Relaxed structures: GdS

Films of GdS with (110) faces were cut to different thicknesses. Each has the bulk's composition, and bare surfaces. The in-plane lattice was held at the bulk's, and all atoms relaxed.

The (110) surface of GdS (Fm-3m), 3.9 Å film, spin-polarized, not the ground state, relaxed in PBEsol:
4
Lattice="3.9057 0 0 0 5.5236 0 0 0 14.9529" pbc="T T F"
S 1.953 0 6.407
Gd 1.953 2.762 6.767
Gd 0 0 8.186
S 0 2.762 8.546

The (110) surface of GdS (Fm-3m), 5.9 Å film, spin-polarized, not the ground state, relaxed in PBEsol:
6
Lattice="3.9057 0 0 0 5.5236 0 0 0 16.9057" pbc="T T F"
S 1.953 0 6.459
Gd 1.953 2.762 6.659
Gd 0 0 8.453
S 0 2.762 8.453
Gd 1.953 2.762 10.247
S 1.953 0 10.446

The (110) surface of GdS (Fm-3m), 7.8 Å film, spin-polarized, not the ground state, relaxed in PBEsol:
8
Lattice="3.9057 0 0 0 5.5236 0 0 0 18.8586" pbc="T T F"
S 1.953 0 6.444
Gd 1.953 2.762 6.672
Gd 0 0 8.43
S 0 2.762 8.475
S 1.953 0 10.383
Gd 1.953 2.762 10.429
Gd 0 0 12.187
S 0 2.762 12.414

The (110) surface of GdS (Fm-3m), 9.8 Å film, spin-polarized, not the ground state, relaxed in PBEsol:
10
Lattice="3.9057 0 0 0 5.5236 0 0 0 20.8115" pbc="T T F"
S 1.953 0 6.457
Gd 1.953 2.762 6.656
Gd 0 0 8.41
S 0 2.762 8.46
S 1.953 0 10.406
Gd 1.953 2.762 10.406
Gd 0 0 12.401
S 0 2.762 12.351
Gd 1.953 2.762 14.155
S 1.953 0 14.354
